Trigonal VTaNb from first principles

VTaNb was derived from TiTaNb (P3m1) by replacing Ti by V.

The geometry is from PBEsol (our DFT code, 420 eV cutoff) under symmetry constraints. Values from the machine-learned potential PET-OMat-S follow a separate relaxation.

Computing times, on virtual CPUs of a shared AMD EPYC server
Method | k-points | One run
PBEsol (our DFT code) | 9×9×13 | 26 s on 1 CPU
r2SCAN (our DFT code) | 9×9×13 | 44 s on 1 CPU
TASK (VASP) | 9×9×13 | not given
HSE06 (our DFT code) | 7×7×11 | 45 s on 2 CPUs
RPA@r2SCAN (VASP) | n/a | not given
PET-OMat-S | n/a | under 1 s on 1 CPU
One run is the wall time to compute the 3-atom cell from scratch, at fixed geometry with those k-points, plus any analysis of its bands, orbitals and charges, which differs between methods. The RPA's time for a cell covers about twenty starts of its program, on the primitive cell and several k-meshes, which count as one run.

The plasma energy is the unscreened one, from the bands' slopes on the Fermi surface, which was sampled on a fine grid of its own, and not on the k-mesh. It is not the plasmon's energy, which is shifted by transitions between bands. Among metals that have been measured, Drude fits to optical data mostly come within 10% of such values for simple and noble metals. They are up to about 40% lower for transition metals and their compounds, and lower still for strongly correlated ones. The mean over directions is a root mean square. Spin-orbit coupling can matter with Ta: in tests on metals with 5d elements, it lowered the plasma energy by 5% typically and 17% at most. The resistivity is only the part that phonons cause in a perfect, ordered crystal, by the Boltzmann equation with harmonic phonons and no thermal expansion. In tests, half of 74 compounds measured 1.1 to 2 times r2SCAN's value, or 1.2 to 2.1 times PBEsol's, in part from their defects. A quarter measured more, carbides often several times as much, and a few about a third less than was computed. Spin-orbit coupling is left out, and can matter with Ta: in tests with Ta, W, Re, Ir and Pt, leaving it out put the resistivity 4 to 36% low. With a mean free path under about 3 nm a real metal's resistivity begins to saturate. That is left out, and may be why PBEsol puts titanium's and vanadium's about 25% high. Vanadium's is 60% high in r2SCAN, which makes its coupling too strong. The mean over directions is the inverse of the mean conductivity, and is near a polycrystal's value.

data_VTaNb
_symmetry_space_group_name_H-M 'P3m1'
_symmetry_Int_Tables_number 156
_cell_length_a 4.479
_cell_length_b 4.479
_cell_length_c 2.79
_cell_angle_alpha 90
_cell_angle_beta 90
_cell_angle_gamma 120
loop_
_atom_site_label
_atom_site_fract_x
_atom_site_fract_y
_atom_site_fract_z
V1 0 0 0.997
Nb1 0.6667 0.3333 0.2983
Ta1 0.3333 0.6667 0.6428

Formation energy (eV/atom): PBEsol gives 0.067, PET-OMat-S gives 0.065
Volume per atom (Å³): PBEsol gives 16.16, PET-OMat-S gives 16.84
Resistivity from phonons at 300 K (mean over directions), in μΩ cm: PBEsol gives 31.8
Drude plasma energy (mean over directions), in eV: PBEsol gives 6.24

It has no band gap in PBEsol, and the states at the Fermi level are mainly V d, Ta d and Nb d. It has none in HSE06 either. r2SCAN in our DFT code disagrees on the resistivity from phonons at 300 K (mean over directions), giving 41.1 μΩ cm.

A sample of this composition has been made, with a cell that fits Im-3m (Uglov et al., 2023).

At 0 K, PBEsol finds no imaginary vibration in a supercell of 135 atoms. In PBEsol it is unstable against its elements. The RPA's numerical error is about 5 meV per atom in a crystal with a clear gap and 15 in one without, or at times three times that, so it doesn't resolve smaller differences. In RPA@r2SCAN (VASP), at the PBEsol geometry and so with some strain energy, this crystal's formation energy from the elements is 0.061 eV/atom.